Computed properties of BeCd5Se2Te4 (P3m1)

BeCd5Se2Te4 was modelled from MgCd5Se2Te4 (P3m1; itself made from CdTe by substitution) by replacing Mg by Be.

The geometry is from r2SCAN (our DFT code, 500 eV cutoff) under symmetry constraints. Single-point runs followed with the hybrid HSE06 (VASP).

Computing times, on virtual CPUs of a shared AMD EPYC server
Method | k-points | One run
r2SCAN (our DFT code) | 7×7×1 | 64 s on 1 CPU
r2SCAN+D4 (our DFT code) | 7×7×1 | 49 s on 1 CPU
TM (VASP) | 7×7×1 | not given
HSE06 (VASP) | 4×4×1 | not given
LC-ωPBE (our DFT code) | 4×4×1 | 3.2 min on 2 CPUs
One run is the wall time to compute the 12-atom cell from scratch, at fixed geometry with those k-points, plus any analysis of its bands, orbitals and charges, which differs between methods.

Spin-orbit coupling is left out of the properties listed below, though the crystal holds Te. For the thermal conductivity, force constants were fitted to randomly displaced supercells, with k-meshes of their own, for the phonons' Boltzmann equation with three-phonon, four-phonon and isotope scattering. The crystal is perfect, ordered and at its 0 K volume, and conduction and scattering by electrons are left out. With r2SCAN or PBEsol, half of about 90 measured crystals came within a fifth and nine in ten within a factor of 2, not counting the softest and most anharmonic, for which no value is given. A random alloy can conduct several times less than an ordered one, and tens of times less if its masses differ widely. A learned potential lacks long-range dipole forces, and is typically 10 to 25% from DFT.

The crystal is trigonal (P3m1). Its primitive cell in extended XYZ format, in Å:
12
Lattice="4.4176 0 0 -2.2088 3.8258 0 0 0 21.9815" pbc="T T T"
Be 0 0 11.149
Se 2.209 1.275 17.365
Se 0 0 20.856
Cd 2.209 1.275 21.702
Cd 0 0 3.675
Cd 2.209 1.275 7.62
Cd 2.209 1.275 14.725
Cd 0 0 18.205
Te 2.209 1.275 2.547
Te 0 0 6.485
Te 2.209 1.275 10.446
Te 0 0 13.598

Method | Band gap (eV) | Formation energy (eV/atom) | Volume per atom (Å³) | Mean lattice thermal conductivity at 300 K (W/(m K))
r2SCAN | 0.72 | −0.562 | 30.96 | 3.19
HSE06 | 1.11 | n/a | n/a | n/a

In r2SCAN the gap is direct; the valence edge is mainly Te p. LC-ωPBE typically makes a semiconductor's gap 4.5 eV too wide. The hybrid LC-ωPBE in our DFT code disagrees on the band gap, giving 5.50 eV. Local-orbital PBEsol+D3 in the program GPAW disagrees on the band gap, giving 0.20 eV.

At 0 K, r2SCAN finds no imaginary vibration at the zone centre.